Relaxed structures: Sr2AgGa

Films of Sr2AgGa with (110) faces were cut to different thicknesses. Each has the bulk's composition, and bare surfaces. The in-plane lattice was held at the bulk's, and all atoms relaxed.

Sr2AgGa (P4/mmm), relaxed in r2SCAN (VASP):
{"group": "P4/mmm", "cell": {"a": 3.841, "c": 8.014}, "sites": [["Ag", "1c", 0.5, 0.5, 0], ["Ga", "1d", 0.5, 0.5, 0.5], ["Sr", "2g", 0, 0, 0.2526]]}

Sr2AgGa (P4/mmm), relaxed in PBEsol (GPAW):
{"group": "P4/mmm", "cell": {"a": 3.83, "c": 7.726}, "sites": [["Ag", "1c", 0.5, 0.5, 0], ["Ga", "1d", 0.5, 0.5, 0.5], ["Sr", "2g", 0, 0, 0.2521]]}

The (110) surface of Sr2AgGa (P4/mmm), 5.4 Å film, relaxed in r2SCAN (VASP):
8
Lattice="8.007 0 0 0 5.435 0 0 0 15.708" pbc="T T F"
Sr 2.047 2.718 6.312
Sr 5.96 2.718 6.312
Ga 4.004 0 6.856
Ag 0 0 7.064
Ag 0 2.718 8.644
Ga 4.004 2.718 8.851
Sr 2.047 0 9.396
Sr 5.96 0 9.396

The (110) surface of Sr2AgGa (P4/mmm), 5.4 Å film, relaxed in PBEsol (GPAW):
8
Lattice="7.7295 0 0 0 5.4161 0 0 0 15.708" pbc="T T F"
Sr 1.954 2.708 6.323
Sr 5.775 2.708 6.323
Ga 3.865 0 6.848
Ag 0 0 7.004
Ag 0 2.708 8.704
Ga 3.865 2.708 8.86
Sr 1.954 0 9.385
Sr 5.775 0 9.385

The (110) surface of Sr2AgGa (P4/mmm), 8.1 Å film, relaxed in r2SCAN (VASP):
12
Lattice="8.007 0 0 0 5.435 0 0 0 18.4159" pbc="T T F"
Sr 2.072 2.718 6.416
Sr 5.935 2.718 6.416
Ga 4.004 0 6.552
Ag 0 0 6.761
Sr 2.066 0 9.208
Sr 5.941 0 9.208
Ag 0 2.718 9.208
Ga 4.004 2.718 9.208
Ag 0 0 11.655
Ga 4.004 0 11.864
Sr 2.072 2.718 12
Sr 5.935 2.718 12

The (110) surface of Sr2AgGa (P4/mmm), 8.1 Å film, relaxed in PBEsol (GPAW):
12
Lattice="7.7295 0 0 0 5.4161 0 0 0 18.4159" pbc="T T F"
Sr 1.976 2.708 6.432
Sr 5.754 2.708 6.432
Ga 3.865 0 6.584
Ag 0 0 6.729
Sr 1.963 0 9.208
Sr 5.766 0 9.208
Ag 0 2.708 9.208
Ga 3.865 2.708 9.208
Ag 0 0 11.687
Ga 3.865 0 11.832
Sr 1.976 2.708 11.984
Sr 5.754 2.708 11.984

The (110) surface of Sr2AgGa (P4/mmm), 10.8 Å film, relaxed in r2SCAN (VASP):
16
Lattice="8.007 0 0 0 5.435 0 0 0 21.1239" pbc="T T F"
Sr 2.036 2.718 6.308
Sr 5.971 2.718 6.308
Ga 4.004 0 6.732
Ag 0 0 6.891
Ag 0 2.718 8.804
Ga 4.004 2.718 8.876
Sr 2.039 0 9.297
Sr 5.968 0 9.297
Sr 2.039 2.718 11.827
Sr 5.968 2.718 11.827
Ga 4.004 0 12.247
Ag 0 0 12.319
Ag 0 2.718 14.233
Ga 4.004 2.718 14.392
Sr 2.036 0 14.816
Sr 5.971 0 14.816

The (110) surface of Sr2AgGa (P4/mmm), 10.8 Å film, relaxed in PBEsol (GPAW):
16
Lattice="7.7295 0 0 0 5.4161 0 0 0 21.1239" pbc="T T F"
Sr 1.953 2.708 6.332
Sr 5.777 2.708 6.332
Ga 3.865 0 6.766
Ag 0 0 6.89
Ag 0 2.708 8.832
Ga 3.865 2.708 8.919
Sr 1.955 0 9.318
Sr 5.775 0 9.318
Sr 1.955 2.708 11.806
Sr 5.775 2.708 11.806
Ga 3.865 0 12.205
Ag 0 0 12.292
Ag 0 2.708 14.234
Ga 3.865 2.708 14.358
Sr 1.953 0 14.791
Sr 5.777 0 14.791

The (110) surface of Sr2AgGa (P4/mmm), 13.5 Å film, relaxed in r2SCAN (VASP):
20
Lattice="8.007 0 0 0 5.435 0 0 0 23.8318" pbc="T T F"
Sr 2.061 2.718 6.359
Sr 5.946 2.718 6.359
Ga 4.004 0 6.613
Ag 0 0 6.824
Ag 0 2.718 8.923
Ga 4.004 2.718 9.026
Sr 2.047 0 9.233
Sr 5.96 0 9.233
Ag 0 0 11.916
Ga 4.004 0 11.916
Sr 2.058 2.718 11.916
Sr 5.949 2.718 11.916
Sr 2.047 0 14.599
Sr 5.96 0 14.599
Ga 4.004 2.718 14.805
Ag 0 2.718 14.909
Ag 0 0 17.008
Ga 4.004 0 17.219
Sr 2.061 2.718 17.473
Sr 5.946 2.718 17.473

The (110) surface of Sr2AgGa (P4/mmm), 13.5 Å film, relaxed in PBEsol (GPAW):
20
Lattice="7.7295 0 0 0 5.4161 0 0 0 23.8318" pbc="T T F"
Sr 1.965 2.708 6.384
Sr 5.764 2.708 6.384
Ga 3.865 0 6.641
Ag 0 0 6.795
Ag 0 2.708 8.992
Ga 3.865 2.708 9.057
Sr 1.955 0 9.246
Sr 5.774 0 9.246
Ag 0 0 11.916
Ga 3.865 0 11.916
Sr 1.968 2.708 11.916
Sr 5.762 2.708 11.916
Sr 1.955 0 14.585
Sr 5.774 0 14.585
Ag 0 2.708 14.839
Ga 3.865 2.708 14.775
Ag 0 0 17.037
Ga 3.865 0 17.191
Sr 1.965 2.708 17.448
Sr 5.764 2.708 17.448
